Crystal record: HfNbGe2Si2 (C2)

HfNbGe2Si2 was derived from HfTiGe2Si2 (C2; itself made from TiSi2 by substitution) by replacing Ti by Nb.

The geometry is from PBE (VASP, 500 eV cutoff) under symmetry constraints. Values from the machine-learned potential MACE-MPA-0 follow a separate relaxation.

Computing times, on virtual CPUs of a shared server
Method | k-points | One run
PBE (VASP) | 9×9×8 | not given
rSCAN (GPAW) | 9×9×8 | 2.5 min on 8 CPUs
MACE-MPA-0 | n/a | under 1 s on 1 CPU
One run is the wall time to compute the 6-atom cell from scratch, at fixed geometry with those k-points, plus any analysis of its bands, orbitals and charges, which differs between methods.

The density of states is a broadened average over interpolated bands, and can be 20% or more from the value at the Fermi level itself.

The crystal is monoclinic (C2). Its primitive cell in JSON:
{"lattice_angstrom": [[2.5231, -4.3387, -0.0019], [2.5231, 4.3387, -0.0019], [-2.5263, 0.0, 4.46]], "species": ["Si", "Si", "Nb", "Ge", "Ge", "Hf"], "fractional": [[0.8409, 0.1591, 0.0], [0.093, 0.907, 0.5], [0.5014, 0.4986, 0.0], [0.1578, 0.8422, 0.0], [0.4057, 0.5943, 0.5], [0.7512, 0.2488, 0.5]]}

At 0 K, MACE-MPA-0 finds no imaginary vibration in a supercell of 48 atoms.

Property | PBE | MACE-MPA-0
Formation energy (eV/atom) | −0.434 | −0.431
Volume per atom (Å³) | 16.27 | 16.16
Bulk modulus (GPa) | n/a | 168
Density of states at E_F (states/eV per atom) | 0.29 | n/a

It has no band gap in PBE, and the states at the Fermi level are mainly Nb d and Hf d.